Relaxed structures: Pd3Sn

Biaxial strain was applied to Pd3Sn in the (110) plane. Positive strain is tensile. The atoms and the rest of the lattice relaxed, so that the only stress is the imposed one.

Pd3Sn (Pm-3m), +1% biaxial strain in the (110) plane, relaxed in r2SCAN (our DFT code):
{"group": "Cmmm", "cell": {"a": 5.609, "b": 5.715, "c": 4.041}, "sites": [["Pd", "2b", 0, 0.5, 0], ["Pd", "4f", 0.25, 0.25, 0.5], ["Sn", "2a", 0, 0, 0]]}

Pd3Sn (Pm-3m), +1% biaxial strain in the (110) plane, relaxed in PBEsol (VASP):
{"group": "Cmmm", "cell": {"a": 5.567, "b": 5.677, "c": 4.014}, "sites": [["Pd", "2b", 0, 0.5, 0], ["Pd", "4f", 0.25, 0.25, 0.5], ["Sn", "2a", 0, 0, 0]]}

Pd3Sn (Pm-3m), +1% biaxial strain in the (110) plane, relaxed in vdW-DF3-opt1 (Quantum ESPRESSO):
{"group": "Cmmm", "cell": {"a": 5.586, "b": 5.696, "c": 4.028}, "sites": [["Pd", "2b", 0, 0.5, 0], ["Pd", "4f", 0.25, 0.25, 0.5], ["Sn", "2a", 0, 0, 0]]}

Pd3Sn (Pm-3m), +1% biaxial strain in the (110) plane, relaxed in rSCAN (VASP):
{"group": "Cmmm", "cell": {"a": 5.602, "b": 5.711, "c": 4.038}, "sites": [["Pd", "2b", 0, 0.5, 0], ["Pd", "4f", 0.25, 0.25, 0.5], ["Sn", "2a", 0, 0, 0]]}

Pd3Sn (Pm-3m), +2% biaxial strain in the (110) plane, relaxed in r2SCAN (our DFT code):
{"group": "Cmmm", "cell": {"a": 5.562, "b": 5.771, "c": 4.081}, "sites": [["Pd", "2b", 0, 0.5, 0], ["Pd", "4f", 0.25, 0.25, 0.5], ["Sn", "2a", 0, 0, 0]]}

Pd3Sn (Pm-3m), +2% biaxial strain in the (110) plane, relaxed in PBEsol (VASP):
{"group": "Cmmm", "cell": {"a": 5.526, "b": 5.733, "c": 4.054}, "sites": [["Pd", "2b", 0, 0.5, 0], ["Pd", "4f", 0.25, 0.25, 0.5], ["Sn", "2a", 0, 0, 0]]}

Pd3Sn (Pm-3m), +2% biaxial strain in the (110) plane, relaxed in vdW-DF3-opt1 (Quantum ESPRESSO):
{"group": "Cmmm", "cell": {"a": 5.544, "b": 5.753, "c": 4.068}, "sites": [["Pd", "2b", 0, 0.5, 0], ["Pd", "4f", 0.25, 0.25, 0.5], ["Sn", "2a", 0, 0, 0]]}

Pd3Sn (Pm-3m), +2% biaxial strain in the (110) plane, relaxed in rSCAN (VASP):
{"group": "Cmmm", "cell": {"a": 5.558, "b": 5.767, "c": 4.078}, "sites": [["Pd", "2b", 0, 0.5, 0], ["Pd", "4f", 0.25, 0.25, 0.5], ["Sn", "2a", 0, 0, 0]]}

Pd3Sn (Pm-3m), +2% biaxial strain in the (110) plane, relaxed in HISS (our DFT code):
{"group": "Cmmm", "cell": {"a": 5.518, "b": 5.756, "c": 4.07}, "sites": [["Pd", "2b", 0, 0.5, 0], ["Pd", "4f", 0.25, 0.25, 0.5], ["Sn", "2a", 0, 0, 0]]}

Pd3Sn (Pm-3m), +3% biaxial strain in the (110) plane, relaxed in r2SCAN (our DFT code):
{"group": "Cmmm", "cell": {"a": 5.526, "b": 5.828, "c": 4.121}, "sites": [["Pd", "2b", 0, 0.5, 0], ["Pd", "4f", 0.25, 0.25, 0.5], ["Sn", "2a", 0, 0, 0]]}

Pd3Sn (Pm-3m), +3% biaxial strain in the (110) plane, relaxed in PBEsol (VASP):
{"group": "Cmmm", "cell": {"a": 5.49, "b": 5.789, "c": 4.094}, "sites": [["Pd", "2b", 0, 0.5, 0], ["Pd", "4f", 0.25, 0.25, 0.5], ["Sn", "2a", 0, 0, 0]]}

Pd3Sn (Pm-3m), +3% biaxial strain in the (110) plane, relaxed in LDA (GPAW):
{"group": "Cmmm", "cell": {"a": 5.436, "b": 5.737, "c": 4.057}, "sites": [["Pd", "2b", 0, 0.5, 0], ["Pd", "4f", 0.25, 0.25, 0.5], ["Sn", "2a", 0, 0, 0]]}

Pd3Sn (Pm-3m), +3% biaxial strain in the (110) plane, relaxed in vdW-DF3-opt1 (Quantum ESPRESSO):
{"group": "Cmmm", "cell": {"a": 5.508, "b": 5.809, "c": 4.108}, "sites": [["Pd", "2b", 0, 0.5, 0], ["Pd", "4f", 0.25, 0.25, 0.5], ["Sn", "2a", 0, 0, 0]]}

Pd3Sn (Pm-3m), +3% biaxial strain in the (110) plane, relaxed in rSCAN (VASP):
{"group": "Cmmm", "cell": {"a": 5.521, "b": 5.824, "c": 4.118}, "sites": [["Pd", "2b", 0, 0.5, 0], ["Pd", "4f", 0.25, 0.25, 0.5], ["Sn", "2a", 0, 0, 0]]}

Pd3Sn (Pm-3m), +3% biaxial strain in the (110) plane, relaxed in HSE06 (our DFT code):
{"group": "Cmmm", "cell": {"a": 5.495, "b": 5.828, "c": 4.121}, "sites": [["Pd", "2b", 0, 0.5, 0], ["Pd", "4f", 0.25, 0.25, 0.5], ["Sn", "2a", 0, 0, 0]]}

Pd3Sn (Pm-3m), +3% biaxial strain in the (110) plane, other dimensions held, relaxed in r2SCAN (our DFT code):
{"group": "Cmmm", "cell": {"a": 5.658, "b": 5.828, "c": 4.121}, "sites": [["Pd", "2b", 0, 0.5, 0], ["Pd", "4f", 0.25, 0.25, 0.5], ["Sn", "2a", 0, 0, 0]]}

Pd3Sn (Pm-3m), +3% biaxial strain in the (110) plane, other dimensions held, relaxed in PBEsol (VASP):
{"group": "Cmmm", "cell": {"a": 5.621, "b": 5.789, "c": 4.094}, "sites": [["Pd", "2b", 0, 0.5, 0], ["Pd", "4f", 0.25, 0.25, 0.5], ["Sn", "2a", 0, 0, 0]]}

Pd3Sn (Pm-3m), +3% biaxial strain in the (110) plane, other dimensions held, relaxed in vdW-DF3-opt1 (Quantum ESPRESSO):
{"group": "Cmmm", "cell": {"a": 5.64, "b": 5.809, "c": 4.108}, "sites": [["Pd", "2b", 0, 0.5, 0], ["Pd", "4f", 0.25, 0.25, 0.5], ["Sn", "2a", 0, 0, 0]]}

Pd3Sn (Pm-3m), +3% biaxial strain in the (110) plane, other dimensions held, relaxed in rSCAN (VASP):
{"group": "Cmmm", "cell": {"a": 5.654, "b": 5.824, "c": 4.118}, "sites": [["Pd", "2b", 0, 0.5, 0], ["Pd", "4f", 0.25, 0.25, 0.5], ["Sn", "2a", 0, 0, 0]]}

Pd3Sn (Pm-3m), +3% biaxial strain in the (110) plane, other dimensions held, relaxed in HISS (our DFT code):
{"group": "Cmmm", "cell": {"a": 5.643, "b": 5.813, "c": 4.11}, "sites": [["Pd", "2b", 0, 0.5, 0], ["Pd", "4f", 0.25, 0.25, 0.5], ["Sn", "2a", 0, 0, 0]]}
